Crystal record: FeInGaO4 (R3m)

FeInGaO4 was derived from CuInGaO4 (R3m) by replacing Cu by Fe.

Structure relaxed by PBE in a DFT program. Also run on that structure: r2SCAN. Relaxed separately: the machine-learned potential SevenNet-l3i5.

Computing times, on virtual CPUs of a shared Intel Xeon (Granite Rapids) server
Method | k-points | One run
PBE | 13×13×13 | 94 s on 6 CPUs
r2SCAN | 13×13×13 | 2.2 min on 4 CPUs
HSE06 | 7×7×7 | 1.8 min on 12 CPUs
SevenNet-l3i5 | n/a | under 1 s on 1 CPU
One run is the wall time to compute the 7-atom cell from scratch, at fixed geometry with those k-points, plus any analysis of its bands, orbitals and charges, which differs between methods.

The density of states is a broadened average over interpolated bands, and can be 20% or more from the value at the Fermi level itself. Bulk FeInGaO4 was computed with parallel spins. At its relaxed geometry under PBE, the lower of two antiparallel starts ends about 40 meV per magnetic atom lower, so the moment, gap and stability given are not the ground state's.

data_FeInGaO4
_symmetry_space_group_name_H-M 'R3m'
_symmetry_Int_Tables_number 160
_cell_length_a 3.364
_cell_length_b 3.364
_cell_length_c 26.244
_cell_angle_alpha 90
_cell_angle_beta 90
_cell_angle_gamma 120
loop_
_atom_site_label
_atom_site_fract_x
_atom_site_fract_y
_atom_site_fract_z
O1 0 0 0.8764
O2 0 0 0.1364
O3 0 0 0.706
O4 0 0 0.2888
Fe1 0 0 0.7812
Ga1 0 0 0.2138
In1 0 0 0.9974

Property | Method and value
Formation energy (eV/atom) | PBE gives −1.439
Spin moment per atom (μB) | PBE gives 0.59, r2SCAN gives 0.60
Volume per atom (Å³) | PBE gives 12.25, SevenNet-l3i5 gives 12.36
Bulk modulus (GPa) | SevenNet-l3i5 gives 133
Density of states at E_F (states/eV per atom) | PBE gives 0.43, r2SCAN gives 0.26

It has no band gap in PBE, and the states at the Fermi level are mainly Fe d.

At 0 K, SevenNet-l3i5 finds no imaginary vibration in a supercell of 28 atoms.